Relaxed structures from a DFT study of interstitial Ru in BAs (F-43m)

They can include metastable forms and reference structures, such as a clean host or a free molecule. Learned potentials proposed many of the starting structures, and made any amorphous part.

A periodic cell (As27B27Ru, charge +2), relaxed in r2SCAN with forces of up to 0.21 eV/Å left:
55
Lattice="-7.1767 0 7.1767 0 7.1767 7.1767 -7.1767 7.1767 0" pbc="T T T"
B -4.838 4.814 0.025
B -0.051 2.353 2.358
B -2.418 4.777 2.405
B -4.827 7.153 2.387
As -3.611 3.584 3.592
As -6.006 5.973 3.594
As -8.39 8.366 3.607
B -4.824 0.026 4.811
B -2.418 2.393 4.791
B -4.807 4.775 4.787
B -0.049 4.812 4.819
B -9.491 4.854 4.85
B -7.199 7.16 4.792
B -2.397 7.153 4.806
B -4.832 9.482 4.824
As -6.004 3.585 5.982
As -3.615 5.972 5.975
As -6.017 8.328 6.014
As -10.774 8.369 5.991
As -8.393 10.753 5.987
As -8.336 5.984 6.056
B -4.841 2.346 7.152
B -7.179 4.76 7.205
B -2.394 4.809 7.155
B -9.595 7.167 7.196
B -4.784 7.162 7.186
B -0.025 7.175 7.181
B -7.192 9.567 7.183
B -2.398 9.559 7.173
As -10.742 10.71 8.227
As -8.4 3.588 8.376
As -10.786 5.976 8.385
As -6.003 5.992 8.381
As -8.37 8.348 8.369
As -13.181 8.354 8.369
As -3.617 8.387 8.365
As -6.007 10.762 8.378
As -8.393 13.161 8.364
B -4.961 4.646 9.388
B -2.394 7.205 9.531
B -7.194 7.17 9.599
B -9.566 9.5 9.551
B -4.805 9.576 9.575
B -7.189 11.988 9.55
As -8.31 10.771 10.748
Ru -10.887 10.978 10.686
As -8.399 5.974 10.766
As -10.779 8.276 10.754
As -5.998 8.379 10.766
As -13.331 10.698 10.836
As -10.631 13.339 10.901
B -7.195 9.55 11.981
As -8.395 8.362 13.156
As -13.183 13.167 13.161
As -10.836 10.77 13.251

A periodic cell (As27B27Ru, charge +4), relaxed in r2SCAN with forces of up to 0.17 eV/Å left:
55
Lattice="-7.1767 0 7.1767 0 7.1767 7.1767 -7.1767 7.1767 0" pbc="T T T"
B -2.381 2.38 0.001
B -4.818 4.816 0.003
B -2.373 0.028 2.355
B -4.792 2.407 2.399
B -0.033 2.363 2.355
B -7.165 4.832 2.356
B -2.406 4.789 2.398
B -4.825 7.169 2.356
As -3.599 3.598 3.611
As -5.992 5.992 3.622
As -8.383 8.38 3.621
B -4.819 0.028 4.819
B -7.17 2.379 4.821
B -2.409 2.408 4.793
B -4.79 4.788 4.793
B -0.028 4.816 4.819
B -9.474 4.898 4.816
B -7.187 7.185 4.784
B -2.379 7.168 4.821
B -4.898 9.474 4.821
As -5.992 3.607 6.001
As -3.609 5.991 6.001
As -10.767 8.381 6
As -8.383 10.764 6
As -8.339 6.023 6.096
As -6.037 8.344 6.097
B -4.831 2.363 7.154
B -7.166 4.777 7.213
B -2.366 4.832 7.154
B -9.594 7.203 7.207
B -4.781 7.168 7.208
B -0.01 7.185 7.176
B -7.209 9.595 7.211
As -10.776 10.774 8.208
As -8.392 3.601 8.392
As -10.772 5.979 8.392
As -6 6.003 8.419
As -13.179 8.369 8.369
As -8.377 8.368 8.417
As -3.603 8.394 8.392
As -5.985 10.77 8.393
As -8.372 13.179 8.369
B -4.808 4.782 9.493
B -9.564 9.594 9.501
B -7.189 7.187 9.615
Ru -10.78 10.779 10.723
As -8.391 5.981 10.79
As -10.858 8.243 10.846
As -5.984 8.391 10.789
As -13.307 10.694 10.834
As -8.245 10.843 10.827
As -10.685 13.309 10.849
As -8.376 8.373 13.171
As -13.175 13.174 13.17
As -10.78 10.772 13.276

A periodic cell (As27B27Ru, net moment 2 μB), relaxed in r2SCAN with forces of up to 0.11 eV/Å left:
55
Lattice="-7.1767 0 7.1767 0 7.1767 7.1767 -7.1767 7.1767 0" pbc="T T T"
B -2.376 2.376 0.021
B -4.8 4.798 0.022
B -7.176 7.175 0.005
B -2.374 0.018 2.38
B -4.783 2.392 2.4
B -0.014 2.374 2.382
B -7.161 4.8 2.381
B -2.393 4.78 2.4
B -4.803 7.156 2.381
As -3.588 3.587 3.591
As -5.985 5.981 3.59
As -8.368 8.368 3.59
B -4.799 0.017 4.806
B -7.161 2.377 4.805
B -4.785 4.782 4.79
B -0.016 4.797 4.805
B -7.177 7.174 4.791
B -2.376 7.156 4.805
B -9.568 9.568 4.789
B -9.516 4.844 4.857
B -4.839 9.507 4.859
As -5.983 3.587 5.982
As -8.355 5.995 5.998
As -3.59 5.981 5.981
As -10.763 8.37 5.982
As -5.999 8.354 5.998
As -8.371 10.762 5.983
B -4.8 2.375 7.161
B -7.176 4.782 7.184
B -2.377 4.798 7.16
B -9.569 7.174 7.183
B -4.785 7.174 7.183
B -7.176 9.568 7.184
As -10.764 10.763 8.261
As -8.369 3.586 8.371
As -10.764 5.98 8.371
As -5.992 5.99 8.36
As -13.157 8.371 8.368
As -8.361 8.359 8.359
As -3.589 8.37 8.37
As -5.983 10.763 8.37
As -8.373 13.156 8.368
B -4.835 4.842 9.524
B -9.518 9.507 9.523
B -7.177 7.175 9.574
Ru -10.763 10.763 10.744
As -8.371 5.979 10.765
As -10.767 8.262 10.761
As -5.982 8.371 10.766
As -13.259 10.763 10.761
As -8.27 10.764 10.759
As -10.762 13.264 10.761
As -8.373 8.371 13.157
As -13.157 13.155 13.156
As -10.766 10.762 13.263

A periodic cell (As27B27Ru, charge -2), relaxed in r2SCAN with forces of up to 0.25 eV/Å left:
55
Lattice="-7.1767 0 7.1767 0 7.1767 7.1767 -7.1767 7.1767 0" pbc="T T T"
B -4.783 4.777 0.024
B -7.166 7.168 0.016
B -2.377 2.381 0.052
B -2.388 0.023 2.4
B -4.79 2.394 2.411
B -0.023 2.39 2.401
B -7.173 4.794 2.411
B -2.396 4.79 2.412
B -4.794 7.172 2.412
As -3.598 3.596 3.602
As -5.998 5.998 3.607
As -8.377 8.377 3.596
B -4.788 0.013 4.802
B -7.164 2.383 4.812
B -4.794 4.796 4.807
B -7.196 7.193 4.809
B -2.379 7.16 4.812
B -9.576 9.575 4.803
B -7.194 11.962 4.805
B -9.466 4.758 4.917
B -4.732 9.439 4.936
As -5.998 3.602 5.999
As -8.398 6.002 5.985
As -3.601 5.999 5.999
As -10.778 8.38 5.995
As -6.006 8.397 5.986
As -8.383 10.776 5.996
B -4.798 2.398 7.181
B -7.208 4.816 7.18
B -2.397 4.798 7.181
B -9.577 7.194 7.203
B -4.822 7.208 7.178
B -7.197 9.574 7.205
As -6.028 6.026 8.334
As -10.791 10.792 8.313
As -8.369 3.598 8.376
As -10.774 5.988 8.38
As -13.157 8.381 8.387
As -8.403 8.401 8.392
As -3.599 8.37 8.373
As -5.991 10.77 8.38
As -8.38 13.159 8.385
B -4.875 4.896 9.437
B -7.2 7.198 9.57
B -9.561 9.559 9.601
As -13.286 10.815 10.711
As -10.805 13.273 10.718
As -8.375 5.99 10.782
As -10.765 8.309 10.792
As -5.992 8.375 10.78
As -8.317 10.768 10.79
Ru -10.943 10.899 10.81
As -8.375 8.375 13.173
As -13.144 13.14 13.154
As -10.742 10.741 13.266

A periodic cell (As27B27Ru, charge -1, net moment 1 μB), relaxed in r2SCAN with forces of up to 0.12 eV/Å left:
55
Lattice="-7.1767 0 7.1767 0 7.1767 7.1767 -7.1767 7.1767 0" pbc="T T T"
B -0.011 0.01 0.022
B -2.398 2.397 0.037
B -4.804 4.802 0.041
B -2.393 0.025 2.401
B -4.798 2.401 2.414
B -0.022 2.392 2.4
B -7.18 4.805 2.401
B -2.402 4.796 2.414
B -4.805 7.173 2.402
As -3.6 3.599 3.602
As -5.997 5.995 3.602
As -8.379 8.379 3.602
B -4.808 0.025 4.815
B -7.182 2.391 4.817
B -2.402 2.403 4.802
B -4.797 4.795 4.803
B -0.018 4.805 4.816
B -7.187 7.186 4.807
B -2.393 7.172 4.816
B -9.543 4.847 4.911
B -4.842 9.532 4.906
As -5.997 3.599 5.993
As -8.376 6 6
As -3.6 5.991 5.994
As -10.775 8.382 5.993
As -6 8.372 6.001
As -8.379 10.773 5.994
B -4.806 2.394 7.169
B -7.191 4.801 7.191
B -2.393 4.803 7.17
B -9.576 7.185 7.192
B -4.8 7.187 7.194
B -7.185 9.572 7.192
As -10.776 10.775 8.279
As -8.379 3.603 8.381
As -10.772 5.996 8.382
As -6.004 6 8.368
As -13.163 8.386 8.383
As -8.374 8.373 8.365
As -3.604 8.379 8.382
As -5.999 10.772 8.383
As -8.39 13.164 8.383
B -4.848 4.866 9.526
B -9.524 9.503 9.532
B -7.189 7.187 9.572
Ru -10.775 10.779 10.723
As -8.378 5.995 10.779
As -10.772 8.292 10.774
As -5.999 8.38 10.78
As -13.256 10.773 10.778
As -8.297 10.775 10.779
As -10.781 13.262 10.772
As -8.392 8.386 13.174
As -13.162 13.164 13.173
As -10.78 10.778 13.263

A periodic cell (As27B27Ru, charge +1, net moment 1 μB), relaxed in r2SCAN with forces of up to 0.24 eV/Å left:
55
Lattice="-7.1767 0 7.1767 0 7.1767 7.1767 -7.1767 7.1767 0" pbc="T T T"
B -4.831 4.807 0.035
B -0.055 2.353 2.363
B -7.185 4.806 2.385
B -2.417 4.782 2.405
B -4.822 7.167 2.386
As -3.609 3.584 3.592
As -6 5.981 3.592
As -8.392 8.357 3.601
B -2.416 2.387 4.788
B -4.805 4.779 4.787
B -0.051 4.809 4.81
B -7.188 7.171 4.795
B -2.401 7.171 4.804
B -4.824 9.508 4.847
B -9.493 4.826 4.892
As -6.002 3.583 5.978
As -8.328 5.987 6.045
As -3.612 5.981 5.971
As -6.003 8.344 6.012
As -10.778 8.356 5.978
As -8.393 10.758 5.98
B -4.828 2.341 7.132
B -2.396 4.801 7.143
B -7.177 4.764 7.204
B -9.586 7.169 7.19
B -4.788 7.164 7.188
B -0.028 7.17 7.183
B -7.192 9.57 7.183
B -2.407 9.556 7.196
As -10.765 10.72 8.207
As -8.399 3.588 8.377
As -10.784 5.984 8.383
As -6.006 5.996 8.38
As -13.181 8.36 8.363
As -8.378 8.361 8.37
As -3.615 8.373 8.379
As -6.007 10.762 8.382
As -8.398 13.149 8.368
B -4.964 4.617 9.343
B -2.404 7.183 9.55
B -7.199 7.176 9.589
B -9.561 9.536 9.553
B -4.806 9.57 9.58
Ru -10.916 10.951 10.681
As -8.403 5.985 10.767
As -10.782 8.299 10.754
As -5.999 8.372 10.77
As -13.336 10.708 10.817
As -8.315 10.771 10.753
As -10.637 13.299 10.917
B -4.82 7.184 11.983
B -7.192 9.553 11.98
As -8.397 8.371 13.163
As -13.182 13.155 13.164
As -10.804 10.786 13.265

A periodic cell (As27B27Ru, charge +3, net moment 1 μB), relaxed in r2SCAN with forces of up to 0.12 eV/Å left:
55
Lattice="-7.1767 0 7.1767 0 7.1767 7.1767 -7.1767 7.1767 0" pbc="T T T"
B -0.011 0.01 0.007
B -2.38 2.379 0.012
B -4.819 4.818 0.013
B -2.372 0.032 2.366
B -4.791 2.407 2.407
B -0.033 2.367 2.367
B -7.165 4.829 2.367
B -2.407 4.788 2.408
B -4.826 7.165 2.369
As -3.599 3.598 3.608
As -5.993 5.991 3.617
As -8.383 8.38 3.617
B -4.818 0.029 4.82
B -7.171 2.378 4.82
B -2.407 2.406 4.796
B -4.792 4.789 4.797
B -0.027 4.817 4.82
B -9.49 4.886 4.827
B -7.189 7.185 4.795
B -2.38 7.166 4.82
B -4.883 9.485 4.832
As -5.992 3.605 5.998
As -3.608 5.99 5.996
As -10.767 8.381 5.996
As -8.383 10.766 5.997
As -8.345 6.02 6.075
As -6.032 8.347 6.073
B -4.828 2.366 7.161
B -7.173 4.777 7.208
B -2.37 4.829 7.16
B -9.594 7.197 7.205
B -4.781 7.174 7.205
B -7.201 9.594 7.207
As -10.773 10.772 8.225
As -8.388 3.601 8.391
As -10.773 5.983 8.392
As -5.999 6.001 8.408
As -13.177 8.371 8.373
As -8.375 8.369 8.407
As -3.602 8.39 8.391
As -5.987 10.771 8.391
As -8.374 13.178 8.372
B -4.812 4.806 9.505
B -9.56 9.563 9.51
B -7.187 7.186 9.613
Ru -10.778 10.781 10.73
As -8.389 5.983 10.783
As -10.833 8.251 10.822
As -5.986 8.389 10.783
As -13.299 10.718 10.819
As -8.254 10.827 10.814
As -10.714 13.302 10.825
As -8.377 8.373 13.172
As -13.175 13.176 13.172
As -10.781 10.771 13.277

A periodic cell (As27B27Ru, charge +2), relaxed in r2SCAN with forces of up to 0.16 eV/Å left:
55
Lattice="-7.1767 0 7.1767 0 7.1767 7.1767 -7.1767 7.1767 0" pbc="T T T"
B -2.364 2.362 0.018
B -4.811 4.81 0.018
B -7.177 7.174 0.011
B -2.369 0.017 2.369
B -4.78 2.395 2.403
B -0.018 2.362 2.37
B -7.157 4.811 2.369
B -2.396 4.777 2.402
B -4.809 7.155 2.368
As -3.588 3.586 3.59
As -5.979 5.98 3.598
As -8.374 8.37 3.597
B -4.812 0.021 4.813
B -7.158 2.362 4.811
B -2.396 2.395 4.787
B -9.503 4.846 4.826
B -4.781 4.778 4.787
B -0.02 4.81 4.814
B -7.176 7.175 4.779
B -2.363 7.152 4.81
B -4.844 9.497 4.825
As -5.979 3.591 5.981
As -8.342 6.003 6.009
As -3.594 5.979 5.979
As -6.011 8.349 6.009
As -10.759 8.372 5.981
As -8.375 10.758 5.982
B -4.811 2.363 7.162
B -7.177 4.769 7.178
B -2.367 4.811 7.162
B -9.58 7.173 7.177
B -4.773 7.177 7.176
B -7.177 9.582 7.18
As -10.761 10.76 8.254
As -8.372 3.591 8.377
As -10.759 5.978 8.377
As -5.993 5.993 8.357
As -13.162 8.365 8.367
As -8.358 8.355 8.36
As -3.594 8.372 8.377
As -5.981 10.759 8.377
As -8.369 13.161 8.368
B -4.836 4.834 9.514
B -9.525 9.519 9.503
B -7.175 7.174 9.584
As -8.372 5.976 10.76
As -10.767 8.25 10.774
As -5.98 8.373 10.761
As -13.276 10.769 10.767
Ru -10.767 10.764 10.766
As -8.255 10.763 10.769
As -10.767 13.277 10.774
As -8.363 8.36 13.165
As -13.166 13.166 13.165
As -10.763 10.763 13.284

A periodic cell (As27B27Ru, charge +1, net moment 1 μB), relaxed in r2SCAN with forces of up to 0.17 eV/Å left:
55
Lattice="-7.1767 0 7.1767 0 7.1767 7.1767 -7.1767 7.1767 0" pbc="T T T"
B -2.372 2.372 0.03
B -4.804 4.8 0.03
B -7.176 7.175 0.003
B -2.368 0.014 2.372
B -4.785 2.392 2.404
B -0.01 2.365 2.373
B -7.166 4.809 2.372
B -2.392 4.781 2.404
B -4.808 7.158 2.372
As -3.588 3.586 3.589
As -5.986 5.984 3.592
As -8.368 8.367 3.592
B -4.806 0.012 4.802
B -7.171 2.372 4.803
B -2.392 2.391 4.784
B -4.785 4.782 4.783
B -0.005 4.801 4.803
B -7.177 7.175 4.79
B -2.371 7.161 4.802
B -9.519 4.842 4.87
B -4.834 9.508 4.871
As -5.987 3.59 5.973
As -8.347 6.002 6.017
As -3.592 5.982 5.973
As -6.007 8.348 6.017
As -10.761 8.367 5.973
As -8.366 10.76 5.973
B -4.808 2.367 7.14
B -2.369 4.806 7.14
B -7.172 4.773 7.185
B -9.579 7.177 7.183
B -4.774 7.173 7.183
B -7.181 9.576 7.185
As -10.765 10.763 8.226
As -8.367 3.588 8.38
As -10.762 5.981 8.379
As -5.988 5.987 8.369
As -13.156 8.369 8.36
As -8.365 8.363 8.369
As -3.591 8.369 8.379
As -5.986 10.761 8.38
As -8.373 13.157 8.36
B -4.807 4.818 9.492
B -9.547 9.533 9.491
B -7.177 7.175 9.577
Ru -10.764 10.763 10.741
As -8.367 5.978 10.765
As -10.785 8.262 10.78
As -5.986 8.371 10.765
As -13.258 10.741 10.78
As -8.271 10.786 10.78
As -10.745 13.264 10.779
As -8.375 8.37 13.163
As -13.155 13.157 13.164
As -10.765 10.762 13.282

A periodic cell (As27B27Ru, charge -2), relaxed in r2SCAN with forces of up to 0.18 eV/Å left:
55
Lattice="-7.1767 0 7.1767 0 7.1767 7.1767 -7.1767 7.1767 0" pbc="T T T"
B -2.388 2.389 0.013
B -4.784 4.78 0.011
B -7.174 7.172 0.002
B -2.384 0.015 2.389
B -4.785 2.388 2.398
B -0.009 2.385 2.391
B -7.168 4.785 2.392
B -2.39 4.782 2.398
B -4.792 7.154 2.39
As -3.588 3.586 3.59
As -5.99 5.982 3.594
As -8.364 8.366 3.592
B -4.787 0.009 4.797
B -7.168 2.387 4.797
B -4.786 4.784 4.793
B -7.177 7.177 4.801
B -2.385 7.159 4.797
B -9.567 9.564 4.793
B -7.181 11.957 4.796
B -9.493 4.855 4.882
B -4.833 9.474 4.879
As -5.986 3.59 5.988
As -8.364 5.99 5.984
As -3.592 5.982 5.987
As -10.762 8.367 5.986
As -5.99 8.366 5.982
As -8.369 10.759 5.987
B -4.79 2.385 7.169
B -7.18 4.798 7.183
B -2.388 4.786 7.17
B -9.554 7.175 7.185
B -4.801 7.18 7.18
B -7.176 9.554 7.187
As -10.767 10.764 8.3
As -8.365 3.59 8.362
As -10.76 5.981 8.361
As -5.991 5.989 8.353
As -13.153 8.372 8.372
As -8.369 8.369 8.362
As -3.592 8.367 8.36
As -5.985 10.759 8.363
As -8.376 13.152 8.372
B -4.853 4.866 9.519
B -9.517 9.494 9.536
B -7.178 7.176 9.555
As -13.229 10.769 10.746
As -10.769 13.241 10.749
As -8.365 5.98 10.766
As -10.764 8.288 10.757
As -5.985 8.368 10.766
Ru -10.782 10.787 10.771
As -8.305 10.76 10.756
As -13.148 13.146 13.149
As -8.378 8.376 13.152
As -10.759 10.76 13.231

A periodic cell (As64B64Ru, charge +2), relaxed in r2SCAN with forces of up to 0.12 eV/Å left:
129
Lattice="-9.5689 0 9.5689 0 9.5689 9.5689 -9.5689 9.5689 0" pbc="T T T"
B -0.013 0.016 0.004
B -4.774 4.771 0.006
B -7.211 7.21 0.021
B -2.388 0.017 2.378
B -4.778 2.404 2.385
B -7.176 4.791 2.393
B -2.401 4.784 2.384
B -9.571 7.189 2.389
B -4.791 7.179 2.392
B -7.186 9.573 2.388
As -3.591 3.596 3.588
As -5.982 5.984 3.589
As -8.372 8.375 3.588
As -10.765 10.772 3.58
B -4.747 0.048 4.745
B -0.04 4.758 4.749
B -11.937 7.211 4.749
B -7.212 11.937 4.746
B -7.174 2.402 4.785
B -2.391 2.397 4.774
B -9.566 4.79 4.784
B -4.785 4.79 4.783
B -7.178 7.18 4.782
B -2.399 7.178 4.784
B -9.572 9.574 4.772
B -4.79 9.568 4.783
As -5.98 3.597 5.979
As -8.37 5.984 5.978
As -3.592 5.984 5.98
As -10.755 8.386 5.975
As -5.982 8.371 5.979
As -13.141 10.785 5.983
As -8.384 10.757 5.977
As -10.78 13.145 5.985
B -7.214 0.048 7.213
B -9.575 2.403 7.182
B -4.786 2.4 7.173
B -11.954 4.771 7.185
B -7.177 4.789 7.175
B -2.397 4.788 7.174
B -14.286 7.235 7.246
B -9.568 7.179 7.168
B -4.786 7.179 7.175
B -0.04 7.214 7.204
B -11.951 9.579 7.172
B -7.178 9.569 7.169
B -2.401 9.577 7.181
B -9.573 11.953 7.175
B -4.775 11.958 7.183
B -7.26 14.286 7.249
As -8.372 3.595 8.369
As -10.761 5.986 8.367
As -5.98 5.983 8.368
As -13.108 8.398 8.418
As -8.372 8.373 8.367
As -3.591 8.373 8.369
As -15.543 10.785 8.388
As -10.762 10.763 8.378
As -5.985 10.762 8.37
As -8.39 13.101 8.433
As -13.156 13.157 8.373
As -10.78 15.545 8.387
B -7.185 2.396 9.568
B -9.575 4.784 9.558
B -4.785 4.788 9.563
B -11.94 7.17 9.588
B -7.176 7.179 9.56
B -2.391 7.187 9.567
B -14.355 9.577 9.577
B -9.563 9.564 9.57
B -4.779 9.577 9.558
B -7.168 11.934 9.596
B -11.96 11.962 9.567
B -9.575 14.356 9.579
As -8.38 5.982 10.745
As -5.979 8.384 10.744
As -15.542 13.143 10.749
As -13.14 15.545 10.748
As -10.772 3.595 10.755
As -13.16 5.986 10.767
As -15.551 8.385 10.772
As -10.755 8.372 10.774
As -17.946 10.771 10.763
As -13.149 10.762 10.766
As -8.373 10.753 10.777
As -3.591 10.774 10.755
As -10.762 13.15 10.766
As -5.984 13.158 10.769
As -8.383 15.551 10.774
As -10.768 17.948 10.762
B -9.58 2.397 11.947
B -7.207 4.759 11.918
B -4.753 7.215 11.917
B -9.572 7.158 11.956
B -11.957 9.564 11.964
B -7.157 9.576 11.956
B -14.353 11.951 11.955
B -9.563 11.959 11.965
B -11.949 14.356 11.954
As -15.443 15.449 12.979
As -10.783 5.982 13.148
As -8.392 8.393 13.139
As -15.55 10.757 13.145
As -5.978 10.788 13.146
As -13.097 13.1 13.139
As -17.955 13.153 13.14
As -10.754 15.551 13.146
As -13.146 17.96 13.136
As -13.16 8.373 13.155
As -10.752 10.753 13.155
As -8.372 13.161 13.155
B -7.211 7.321 14.332
B -14.277 14.292 14.264
B -9.573 9.578 14.371
B -11.934 11.934 14.36
Ru -15.676 15.659 15.418
As -10.783 8.384 15.549
As -13.158 10.762 15.544
As -8.382 10.788 15.55
As -15.582 13.074 15.519
As -10.76 13.157 15.544
As -13.072 15.576 15.526
As -15.479 18.118 15.618
As -18.114 15.446 15.65
As -10.772 10.774 17.938
As -13.16 13.159 17.936
As -15.566 15.577 18.023
As -17.96 17.96 17.951
B -11.965 11.968 19.132

A periodic cell (As64B64Ru, net moment 2 μB), relaxed in r2SCAN:
129
Lattice="-9.5689 0 9.5689 0 9.5689 9.5689 -9.5689 9.5689 0" pbc="T T T"
B -4.764 4.766 0.029
B -7.194 7.196 0.028
B -2.392 0 2.391
B -4.784 2.393 2.39
B 0 2.392 2.391
B -7.176 4.785 2.394
B -2.392 4.785 2.391
B -9.568 7.177 2.391
B -4.785 7.176 2.393
B -7.176 9.569 2.392
As -3.586 3.587 3.586
As -5.98 5.98 3.59
As -8.374 8.374 3.586
As -10.765 10.765 3.586
B -4.764 0.03 4.763
B -7.176 2.395 4.784
B -2.391 2.393 4.784
B -9.566 4.785 4.784
B -4.783 4.783 4.782
B -0.029 4.766 4.763
B -11.932 7.196 4.765
B -7.178 7.178 4.783
B -2.394 7.177 4.785
B -9.569 9.569 4.783
B -4.785 9.567 4.784
B -7.196 11.933 4.765
As -5.98 3.59 5.98
As -8.371 5.981 5.979
As -3.59 5.98 5.98
As -10.756 8.382 5.98
As -5.981 8.372 5.98
As -13.148 10.774 5.979
As -8.382 10.757 5.979
As -10.772 13.15 5.979
B -7.196 0.03 7.195
B -9.569 2.394 7.177
B -4.785 2.394 7.175
B -11.931 4.766 7.196
B -7.178 4.784 7.177
B -2.395 4.785 7.176
B -14.293 7.236 7.239
B -9.566 7.177 7.176
B -4.784 7.178 7.177
B -0.029 7.196 7.195
B -11.954 9.576 7.176
B -7.177 9.567 7.176
B -2.393 9.569 7.176
B -4.766 11.932 7.195
B -9.576 11.954 7.176
B -7.236 14.293 7.239
As -8.374 3.588 8.374
As -10.756 5.981 8.381
As -5.98 5.98 8.371
As -13.134 8.395 8.395
As -8.376 8.375 8.375
As -3.588 8.373 8.373
As -15.549 10.773 8.381
As -10.765 10.765 8.37
As -5.981 10.756 8.38
As -8.395 13.134 8.394
As -13.155 13.154 8.373
As -10.773 15.548 8.38
B -9.568 -0.001 9.567
B -11.961 2.393 9.567
B -7.176 2.393 9.568
B -9.569 4.785 9.568
B -4.784 4.784 9.566
B -11.953 7.177 9.576
B -7.177 7.177 9.566
B -2.392 7.176 9.568
B -14.352 9.577 9.575
B -9.571 9.571 9.571
B -4.784 9.569 9.568
B -11.96 11.959 9.57
B -7.177 11.954 9.576
B -9.576 14.352 9.576
As -10.765 3.587 10.763
As -13.148 5.981 10.772
As -8.382 5.98 10.755
As -15.548 8.383 10.772
As -10.765 8.371 10.766
As -5.98 8.382 10.755
As -17.942 10.765 10.764
As -13.159 10.765 10.766
As -8.37 10.765 10.765
As -3.587 10.765 10.763
As -15.55 13.15 10.757
As -5.981 13.149 10.771
As -10.765 13.158 10.765
As -13.149 15.55 10.756
As -8.381 15.549 10.772
As -10.765 17.942 10.764
B -7.197 4.766 11.932
B -4.765 7.197 11.931
B -9.575 7.177 11.953
B -11.959 9.57 11.96
B -7.176 9.576 11.954
B -14.354 11.956 11.954
B -9.57 11.959 11.96
B -11.955 14.354 11.954
As -15.55 15.55 13.036
As -10.774 5.982 13.147
As -8.396 8.396 13.134
As -15.549 10.758 13.148
As -5.98 10.774 13.147
As -13.136 13.136 13.135
As -10.757 15.549 13.148
As -13.155 8.374 13.154
As -10.765 10.765 13.159
As -17.942 13.155 13.155
As -8.373 13.155 13.154
As -13.155 17.942 13.155
B -7.24 7.239 14.292
B -14.292 14.29 14.294
B -9.576 9.577 14.353
B -11.954 11.955 14.353
As -10.773 8.382 15.548
As -13.149 10.758 15.548
As -8.382 10.774 15.549
As -10.757 13.149 15.549
As -18.06 15.548 15.549
Ru -15.549 15.554 15.541
As -15.548 18.062 15.549
As -15.551 13.041 15.551
As -13.038 15.55 15.55
As -10.764 10.765 17.941
As -13.157 13.156 17.941
As -17.941 17.941 17.941
As -15.549 15.548 18.057

A periodic cell (As64B64Ru, charge -1, net moment 1 μB), relaxed in r2SCAN:
129
Lattice="-9.5689 0 9.5689 0 9.5689 9.5689 -9.5689 9.5689 0" pbc="T T T"
B -2.392 2.392 0.005
B -4.77 4.77 0.032
B -7.188 7.188 0.029
B -9.568 9.567 0.002
B -4.788 2.393 2.397
B -7.178 4.783 2.398
B -2.392 4.789 2.397
B -9.57 7.173 2.397
B -4.783 7.179 2.397
B -11.963 9.566 2.399
B -7.174 9.569 2.395
B -9.566 11.963 2.398
As -3.587 3.588 3.59
As -5.98 5.981 3.591
As -8.374 8.374 3.59
As -10.765 10.765 3.594
B -4.773 0.019 4.773
B -7.178 2.392 4.788
B -9.568 4.783 4.787
B -4.784 4.784 4.787
B -0.018 4.774 4.774
B -11.944 7.187 4.778
B -7.178 7.178 4.787
B -2.392 7.178 4.787
B -9.568 9.569 4.791
B -4.784 9.569 4.785
B -7.188 11.943 4.776
B -11.962 11.962 4.792
As -5.981 3.588 5.983
As -8.374 5.981 5.983
As -3.588 5.981 5.982
As -10.761 8.379 5.983
As -5.98 8.374 5.983
As -13.151 10.766 5.981
As -8.379 10.762 5.984
As -10.767 13.152 5.982
B -7.194 0.022 7.196
B -9.569 2.394 7.175
B -11.937 4.768 7.199
B -7.177 4.785 7.179
B -2.393 4.784 7.179
B -9.569 7.178 7.181
B -4.785 7.177 7.179
B -0.022 7.191 7.195
B -11.957 9.574 7.182
B -7.177 9.568 7.181
B -2.392 9.568 7.175
B -4.768 11.938 7.199
B -14.353 11.961 7.179
B -9.574 11.957 7.182
B -14.314 7.217 7.264
B -7.22 14.313 7.259
As -8.374 3.587 8.375
As -10.76 5.982 8.385
As -5.981 5.981 8.376
As -13.146 8.385 8.387
As -8.376 8.376 8.377
As -3.587 8.374 8.375
As -15.549 10.769 8.382
As -10.764 10.764 8.372
As -5.981 10.759 8.384
As -8.384 13.145 8.387
As -13.155 13.154 8.376
As -10.77 15.549 8.382
B -9.569 4.788 9.57
B -11.959 7.181 9.575
B -7.179 7.179 9.57
B -14.349 9.575 9.575
B -9.572 9.572 9.575
B -4.787 9.569 9.571
B -16.742 11.961 9.569
B -11.958 11.958 9.572
B -7.18 11.958 9.576
B -9.573 14.35 9.575
B -14.353 14.352 9.569
B -11.962 16.742 9.569
As -10.764 3.591 10.77
As -13.149 5.982 10.774
As -8.382 5.981 10.759
As -15.547 8.381 10.772
As -10.768 8.369 10.764
As -5.981 8.382 10.76
As -17.941 10.766 10.767
As -13.16 10.764 10.765
As -8.369 10.767 10.764
As -3.589 10.764 10.77
As -15.551 13.149 10.762
As -10.764 13.16 10.764
As -5.982 13.15 10.774
As -13.15 15.549 10.761
As -8.381 15.548 10.774
As -10.766 17.94 10.767
B -7.192 4.772 11.935
B -4.772 7.19 11.936
B -9.579 7.181 11.951
B -11.96 9.571 11.957
B -7.181 9.578 11.953
B -14.349 11.954 11.953
B -9.572 11.958 11.958
B -11.954 14.35 11.954
As -15.554 15.552 13.04
As -8.4 8.397 13.132
As -13.136 13.136 13.138
As -10.767 5.983 13.152
As -13.153 8.375 13.158
As -15.549 10.762 13.151
As -10.766 10.764 13.158
As -5.982 10.768 13.152
As -17.937 13.16 13.161
As -8.376 13.152 13.157
As -10.763 15.548 13.155
As -13.16 17.935 13.161
B -7.26 7.266 14.283
B -9.578 9.578 14.346
B -11.953 11.952 14.347
B -14.274 14.262 14.297
As -10.767 8.382 15.55
Ru -15.549 15.559 15.461
As -15.559 18.043 15.549
As -13.149 10.761 15.551
As -8.383 10.767 15.551
As -15.541 13.057 15.555
As -10.763 13.149 15.551
As -13.058 15.541 15.558
As -18.039 15.556 15.552
As -10.765 10.765 17.943
As -13.156 13.157 17.948
As -17.94 17.937 17.946
As -15.547 15.547 18.039
